RbCrNb2O7 (Pmc21)

The starting structure is that of CsBiNb2O7 (Pmc21), with Bi replaced by Cr, and Cs replaced by Rb.

VASP relaxed the atoms and the lattice in PBE+U, with PBE PAW potentials (O, Cr_pv, Rb_sv, Nb_pv), a 520 eV cutoff, Gaussian smearing of 0.05 eV, U = 3.7 eV on Cr d and 2×5×4 k-points along the computed cell's own vectors. r2SCAN was run once at that geometry, with no U, from the same starting spins. Its potential for Cr has the 3p shell in the core. The spins are collinear and spin–orbit coupling is left out, so no moment has an orbital part. An atom's moment is the part within a sphere round it, so the atoms' moments needn't add up to the cell's. In a test, such moments on V to Ni lay typically 0.2 to 0.4 μB from measured ordered moments. In a test, a search of spin orders like the one below ended with antiparallel spins for three in four known antiferromagnets, and with parallel ones for seven in eight ferromagnets.

Computing times, on virtual CPUs of a shared server
Method | k-points | Work | Runs | Total CPU time
PBE+U (VASP) | 2×5×4 | 1 cell of 22 atoms, relaxed | 4 | 1.7 h
r2SCAN (VASP) | 2×5×4 | 1 cell of 22 atoms, fixed geometry | 1 | 87 min
A total includes any relaxation, mostly from another method's geometry, and further runs for band edges, spin states, other properties or references, whose cells and meshes can differ.

A machine-learned potential finds that the relaxed structure, once disturbed, distorts and gains about 30 meV per atom or more. The PBE+U formation energy is against the pure elements, each relaxed by the same method but with no U on Cr. It includes the fitted corrections of Wang et al. (2021) that the Materials Project uses: −0.687 eV for each O and −1.999 eV for each Cr. In a test on known compounds, such values lay typically 0.05 eV per atom from measured enthalpies, and over 0.18 in one case of ten. It doesn't show whether the crystal is stable against other compounds.

The crystal is orthorhombic (Pmc21). Its 22-atom cell in fractional coordinates:
a, b, c = 11.071, 5.196, 5.438 Å; α, β, γ = 90°, 90°, 90°
O 0.8148 0.4056 0.1081
O 0.8743 0.9412 0.9683
O 0.3568 0.7983 0.2351
O 0.1257 0.9412 0.9683
O 0.1257 0.0588 0.4683
O 0 0.6195 0.3256
O 0.6432 0.2017 0.7351
O 0.8148 0.5944 0.6081
O 0 0.3805 0.8256
O 0.1852 0.5944 0.6081
O 0.6432 0.7983 0.2351
O 0.3568 0.2017 0.7351
O 0.1852 0.4056 0.1081
O 0.8743 0.0588 0.4683
Cr 0 0.2867 0.1701
Cr 0 0.7133 0.6701
Rb 0.5 0.2597 0.2309
Rb 0.5 0.7403 0.7309
Nb 0.8042 0.2458 0.7537
Nb 0.1958 0.7542 0.2537
Nb 0.8042 0.7542 0.2537
Nb 0.1958 0.2458 0.7537

Spin moments in μB, in the same order of atoms:
PBE+U: −0.02 0.00 0.00 0.00 0.00 −0.08 0.00 −0.02 −0.08 −0.02 0.00 0.00 −0.02 0.00 3.01 3.01 0.00 0.00 0.02 0.02 0.02 0.02
r2SCAN: −0.02 0.01 0.00 0.01 0.01 −0.06 0.00 −0.02 −0.06 −0.02 0.00 0.00 −0.02 0.01 2.94 2.94 0.00 0.00 0.02 0.02 0.02 0.02

Net spin moment of the 22-atom cell: PBE+U gives 6.00 μB, r2SCAN gives 6.00 μB
Formation energy: PBE+U gives −2.681 eV/atom
Volume: PBE+U gives 14.22 Å³ per atom

In PBE+U the state given has parallel spins, and a gap at the computed k-points. Its spins started with sizes of 4 μB on Cr and 0.6 μB on Nb. The crystal was first relaxed from a start with parallel spins, and one other pattern of signs was then tried at that geometry. The first state is the one given. The other had antiparallel spins that cancel, and lay 40 meV per atom of Cr above it. An order that wasn't tried may lie lower. The relaxation kept the symmetry of the atoms and their starting spins. Any distortions of under 0.02 Å were then averaged out.